Computed properties of LiIr2NaO6 (R3)

This crystal was built from LiIr2AgO6 (R3; itself made from LiOsO3 by substitution) by replacing Ag by Na.

VASP relaxed the cell in PBEsol, with PBE PAW potentials (Li_sv, O, Na_pv, Ir), a 520 eV cutoff, Gaussian smearing of 0.1 eV. A copy was also relaxed with the machine-learned potential MACE-MPA-0.

Computing times, on virtual CPUs of a shared AMD EPYC server
Method | k-points | One run
PBEsol (VASP) | 7×7×7 | 2.9 min on 1 CPU
LAK (VASP) | 7×7×7 | 7.5 min on 2 CPUs
mBEEF (VASP) | 7×7×7 | 2.3 min on 8 CPUs
RPA@r2SCAN (VASP) | n/a | 97 min on 16 CPUs
MACE-MPA-0 | n/a | under 1 s on 1 CPU
One run is the wall time to compute the 10-atom cell from scratch, at fixed geometry with those k-points, plus any analysis of its bands, orbitals and charges, which differs between methods. The RPA's time for a cell covers about twenty starts of its program, on the primitive cell and several k-meshes, which count as one run.

The relaxed crystal lies within 0.1 Å of the higher symmetry R32. In a test of crystals so near a higher symmetry, about one in twenty had stopped over 1 meV per atom short of its minimum. The density of states is a broadened average over interpolated bands, and can be 20% or more from the value at the Fermi level itself.

The crystal is trigonal, R3 (No. 146, hexagonal axes), with a = 5.281 Å, c = 12.841 Å. Its sites are Li 3a (0, 0, 0.7579); O 9b (0.6016, 0.0005, 0.2549), 9b (0.0406, 0.3333, 0.0885); Na 3a (0, 0, 0.2569); Ir 3a (0, 0, 0.5055), 3a (0, 0, 0.0049).

Method | Formation energy (eV/atom) | Volume per atom (Å³) | Bulk modulus (GPa) | Density of states at E_F (states/eV per atom)
PBEsol | −1.117 | 10.34 | n/a | 0.57
MACE-MPA-0 | −1.185 | 10.66 | 155 | n/a

It has no band gap in PBEsol, and the states at the Fermi level are mainly Ir d and O p.

At 0 K, MACE-MPA-0 finds no imaginary vibration in a supercell of 80 atoms. The RPA's numerical error is about 5 meV per atom in a crystal with a clear gap and 15 in one without, or at times three times that, so it doesn't resolve smaller differences. In RPA@r2SCAN (VASP), at the PBEsol geometry and so with some strain energy, this crystal's formation energy from the elements is −1.033 eV/atom.